Relaxed structures: Fe

Biaxial strain was applied to pure Fe in the (11-20) plane. Positive strain is tensile. The atoms and the rest of the lattice relaxed, so that the only stress is the imposed one.

Fe (P63/mmc), relaxed in r2SCAN-L (VASP):
{"group": "P6_3/mmc", "cell": {"a": 2.446, "c": 3.864}, "sites": [["Fe", "2c", "1/3", "2/3", 0.25]]}

Fe (P63/mmc), -1.5% biaxial strain in the (11-20) plane, relaxed in r2SCAN (our DFT code):
{"group": "Cmcm", "cell": {"a": 2.459, "b": 4.153, "c": 3.787}, "sites": [["Fe", "4c", 0, 0.3319, 0.75]]}

Fe (P63/mmc), -1.5% biaxial strain in the (11-20) plane, relaxed in PBEsol (VASP):
{"group": "Cmcm", "cell": {"a": 2.452, "b": 4.142, "c": 3.78}, "sites": [["Fe", "4c", 0, 0.332, 0.75]]}

Fe (P63/mmc), -1.5% biaxial strain in the (11-20) plane, relaxed in LDA (our DFT code):
{"group": "Cmcm", "cell": {"a": 2.431, "b": 4.106, "c": 3.747}, "sites": [["Fe", "4c", 0, 0.332, 0.75]]}

Fe (P63/mmc), -1.5% biaxial strain in the (11-20) plane, relaxed in r2SCAN-L (VASP):
{"group": "Cmcm", "cell": {"a": 2.471, "b": 4.173, "c": 3.805}, "sites": [["Fe", "4c", 0, 0.3318, 0.75]]}

Fe (P63/mmc), -1.5% biaxial strain in the (11-20) plane, relaxed in r2SCAN+rVV10 (VASP):
{"group": "Cmcm", "cell": {"a": 2.455, "b": 4.146, "c": 3.781}, "sites": [["Fe", "4c", 0, 0.3318, 0.75]]}

Fe (P63/mmc), -1.5% biaxial strain in the (11-20) plane, relaxed in HSE06 (our DFT code):
{"group": "Cmcm", "cell": {"a": 2.444, "b": 4.126, "c": 3.73}, "sites": [["Fe", "4c", 0, 0.3305, 0.75]]}

Fe (P63/mmc), -0.75% biaxial strain in the (11-20) plane, relaxed in r2SCAN (our DFT code):
{"group": "Cmcm", "cell": {"a": 2.446, "b": 4.184, "c": 3.816}, "sites": [["Fe", "4c", 0, 0.3326, 0.75]]}

Fe (P63/mmc), -0.75% biaxial strain in the (11-20) plane, relaxed in PBEsol (VASP):
{"group": "Cmcm", "cell": {"a": 2.439, "b": 4.173, "c": 3.809}, "sites": [["Fe", "4c", 0, 0.3327, 0.75]]}

Fe (P63/mmc), -0.75% biaxial strain in the (11-20) plane, relaxed in LDA (our DFT code):
{"group": "Cmcm", "cell": {"a": 2.418, "b": 4.138, "c": 3.776}, "sites": [["Fe", "4c", 0, 0.3327, 0.75]]}

Fe (P63/mmc), -0.75% biaxial strain in the (11-20) plane, relaxed in r2SCAN-L (VASP):
{"group": "Cmcm", "cell": {"a": 2.458, "b": 4.205, "c": 3.834}, "sites": [["Fe", "4c", 0, 0.3326, 0.75]]}

Fe (P63/mmc), -0.75% biaxial strain in the (11-20) plane, relaxed in r2SCAN+rVV10 (VASP):
{"group": "Cmcm", "cell": {"a": 2.442, "b": 4.178, "c": 3.81}, "sites": [["Fe", "4c", 0, 0.3326, 0.75]]}

Fe (P63/mmc), -0.75% biaxial strain in the (11-20) plane, relaxed in HSE06 (our DFT code):
{"group": "Cmcm", "cell": {"a": 2.432, "b": 4.158, "c": 3.758}, "sites": [["Fe", "4c", 0, 0.3313, 0.75]]}

Fe (P63/mmc), +0.75% biaxial strain in the (11-20) plane, relaxed in r2SCAN (our DFT code):
{"group": "Cmcm", "cell": {"a": 2.423, "b": 4.248, "c": 3.874}, "sites": [["Fe", "4c", 0, 0.334, 0.25]]}

Fe (P63/mmc), +0.75% biaxial strain in the (11-20) plane, relaxed in PBEsol (VASP):
{"group": "Cmcm", "cell": {"a": 2.417, "b": 4.236, "c": 3.866}, "sites": [["Fe", "4c", 0, 0.3339, 0.25]]}

Fe (P63/mmc), +0.75% biaxial strain in the (11-20) plane, relaxed in LDA (our DFT code):
{"group": "Cmcm", "cell": {"a": 2.396, "b": 4.2, "c": 3.833}, "sites": [["Fe", "4c", 0, 0.3339, 0.25]]}

Fe (P63/mmc), +0.75% biaxial strain in the (11-20) plane, relaxed in r2SCAN-L (VASP):
{"group": "Cmcm", "cell": {"a": 2.435, "b": 4.268, "c": 3.892}, "sites": [["Fe", "4c", 0, 0.334, 0.25]]}

Fe (P63/mmc), +0.75% biaxial strain in the (11-20) plane, relaxed in r2SCAN+rVV10 (VASP):
{"group": "Cmcm", "cell": {"a": 2.419, "b": 4.241, "c": 3.867}, "sites": [["Fe", "4c", 0, 0.334, 0.25]]}

Fe (P63/mmc), +0.75% biaxial strain in the (11-20) plane, relaxed in HSE06 (our DFT code):
{"group": "Cmcm", "cell": {"a": 2.403, "b": 4.22, "c": 3.815}, "sites": [["Fe", "4c", 0, 0.3356, 0.25]]}

Fe (P63/mmc), +1.5% biaxial strain in the (11-20) plane, relaxed in r2SCAN (our DFT code):
{"group": "Cmcm", "cell": {"a": 2.413, "b": 4.279, "c": 3.902}, "sites": [["Fe", "4c", 0, 0.3345, 0.25]]}

Fe (P63/mmc), +1.5% biaxial strain in the (11-20) plane, relaxed in PBEsol (VASP):
{"group": "Cmcm", "cell": {"a": 2.407, "b": 4.268, "c": 3.895}, "sites": [["Fe", "4c", 0, 0.3344, 0.25]]}

Fe (P63/mmc), +1.5% biaxial strain in the (11-20) plane, relaxed in LDA (our DFT code):
{"group": "Cmcm", "cell": {"a": 2.387, "b": 4.232, "c": 3.861}, "sites": [["Fe", "4c", 0, 0.3344, 0.25]]}

Fe (P63/mmc), +1.5% biaxial strain in the (11-20) plane, relaxed in r2SCAN-L (VASP):
{"group": "Cmcm", "cell": {"a": 2.425, "b": 4.3, "c": 3.921}, "sites": [["Fe", "4c", 0, 0.3345, 0.25]]}

Fe (P63/mmc), +1.5% biaxial strain in the (11-20) plane, relaxed in r2SCAN+rVV10 (VASP):
{"group": "Cmcm", "cell": {"a": 2.409, "b": 4.273, "c": 3.896}, "sites": [["Fe", "4c", 0, 0.3346, 0.25]]}

Fe (P63/mmc), +1.5% biaxial strain in the (11-20) plane, relaxed in HSE06 (our DFT code):
{"group": "Cmcm", "cell": {"a": 2.394, "b": 4.252, "c": 3.844}, "sites": [["Fe", "4c", 0, 0.3361, 0.25]]}

Fe (P63/mmc), +1.5% biaxial strain in the (11-20) plane, other dimensions held, relaxed in r2SCAN (our DFT code):
{"group": "Cmcm", "cell": {"a": 2.434, "b": 4.279, "c": 3.902}, "sites": [["Fe", "4c", 0, 0.3341, 0.25]]}

Fe (P63/mmc), +1.5% biaxial strain in the (11-20) plane, other dimensions held, relaxed in PBEsol (VASP):
{"group": "Cmcm", "cell": {"a": 2.428, "b": 4.268, "c": 3.895}, "sites": [["Fe", "4c", 0, 0.334, 0.25]]}

Fe (P63/mmc), +1.5% biaxial strain in the (11-20) plane, other dimensions held, relaxed in LDA (our DFT code):
{"group": "Cmcm", "cell": {"a": 2.407, "b": 4.232, "c": 3.861}, "sites": [["Fe", "4c", 0, 0.334, 0.25]]}

Fe (P63/mmc), +1.5% biaxial strain in the (11-20) plane, other dimensions held, relaxed in r2SCAN-L (VASP):
{"group": "Cmcm", "cell": {"a": 2.446, "b": 4.3, "c": 3.921}, "sites": [["Fe", "4c", 0, 0.334, 0.25]]}

Fe (P63/mmc), +1.5% biaxial strain in the (11-20) plane, other dimensions held, relaxed in r2SCAN+rVV10 (VASP):
{"group": "Cmcm", "cell": {"a": 2.43, "b": 4.273, "c": 3.896}, "sites": [["Fe", "4c", 0, 0.3341, 0.25]]}

Fe (P63/mmc), +1.5% biaxial strain in the (11-20) plane, other dimensions held, relaxed in HSE06 (our DFT code):
{"group": "Cmcm", "cell": {"a": 2.418, "b": 4.252, "c": 3.844}, "sites": [["Fe", "4c", 0, 0.3356, 0.25]]}
